Relaxed structures: GeSi3O8

In GeSi3O8, every Ge atom was replaced by Sn or Hf. Each began in the structure of GeSi3O8, and the atoms and the lattice relaxed within its symmetry.

HfSi3O8 (P2/m), relaxed in r2SCAN (VASP):
{"group": "P2/m", "cell": {"a": 4.323, "b": 2.808, "c": 8.789, "beta": 90.24}, "sites": [["Hf", "1c", 0, 0, 0.5], ["O", "2m", 0.3053, 0, 0.8613], ["O", "2m", 0.3141, 0, 0.3211], ["O", "2n", 0.1894, 0.5, 0.0925], ["O", "2n", 0.2297, 0.5, 0.6174], ["Si", "1a", 0, 0, 0], ["Si", "2n", 0.4972, 0.5, 0.23]]}

HfSi3O8 (P2/m), held on the lattice of GeSi3O8, relaxed in r2SCAN (VASP):
{"group": "P2/m", "cell": {"a": 4.236, "b": 2.724, "c": 8.495, "beta": 90.25}, "sites": [["Hf", "1c", 0, 0, 0.5], ["O", "2m", 0.3087, 0, 0.8641], ["O", "2m", 0.3114, 0, 0.3219], ["O", "2n", 0.186, 0.5, 0.0947], ["O", "2n", 0.2341, 0.5, 0.6197], ["Si", "1a", 0, 0, 0], ["Si", "2n", 0.4954, 0.5, 0.229]]}

HfSi3O8 (P2/m), held on the lattice of GeSi3O8, relaxed in PBEsol (VASP):
{"group": "P2/m", "cell": {"a": 4.248, "b": 2.734, "c": 8.518, "beta": 90.26}, "sites": [["Hf", "1c", 0, 0, 0.5], ["O", "2m", 0.309, 0, 0.8639], ["O", "2m", 0.3105, 0, 0.3219], ["O", "2n", 0.1856, 0.5, 0.0947], ["O", "2n", 0.2341, 0.5, 0.619], ["Si", "1a", 0, 0, 0], ["Si", "2n", 0.4953, 0.5, 0.2292]]}
